Computed properties of Ga6N3PAs2 (P3m1)

Ga6N3PAs2 was derived from In6N3PAs2 (P3m1; itself made from InAs by substitution) by rearranging the N and P atoms into a pattern of space group P3m1, then replacing In by Ga.

Method
We optimised the atoms and lattice with plane-wave r2SCAN in VASP, keeping the symmetry. For comparison we relaxed it with PBEsol (VASP) and the machine-learned potential PET-OMAD-S.

Computing times, on virtual CPUs of a shared AMD EPYC server
Method | k-points | One run
r2SCAN (VASP) | 11×11×1 | 4.1 min on 16 CPUs
PBEsol (VASP) | 11×11×1 | 2.8 min on 8 CPUs
PET-OMAD-S | n/a | under 1 s on 1 CPU
One run is the wall time to compute the 24-atom cell from scratch, at fixed geometry with those k-points, plus any analysis of its bands, orbitals and charges, which differs between methods.

The formation energy's elemental references include orthorhombic P. The density of states is a broadened average over interpolated bands, and can be 20% or more from the value at the Fermi level itself.

Structure
The crystal is trigonal (P3m1). Its primitive cell in extended XYZ format, in Å:
24
Lattice="3.5683 0 0 -1.7841 3.0902 0 0 0 35.5324" pbc="T T T"
N 1.784 1.03 4.858
N 1.784 1.03 22.707
N 1.784 1.03 10.882
N 1.784 1.03 16.906
N 1.784 1.03 35.456
N 0 2.06 2.398
P 1.784 1.03 29.079
P 0 2.06 19.803
As 0 2.06 7.826
As 0 2.06 25.68
As 0 2.06 13.858
As 0 2.06 32.418
Ga 1.784 1.03 2.908
Ga 1.784 1.03 20.738
Ga 0 2.06 0.448
Ga 0 2.06 17.449
Ga 1.784 1.03 8.927
Ga 1.784 1.03 26.75
Ga 0 2.06 5.36
Ga 0 2.06 23.216
Ga 1.784 1.03 14.96
Ga 1.784 1.03 33.504
Ga 0 2.06 11.404
Ga 0 2.06 30.004

Properties
Property | r2SCAN | PBEsol | PET-OMAD-S
Formation energy (eV/atom) | −0.233 | −0.167 | −0.173
Volume per atom (Å³) | 16.33 | 16.22 | 16.19
Bulk modulus (GPa) | n/a | n/a | 99
Density of states within 0.4 eV of E_F (states/eV per atom) | 0.07 | 0.10 | n/a

It has no band gap in r2SCAN.

Stability
At 0 K, PET-OMAD-S finds no imaginary vibration at the zone centre.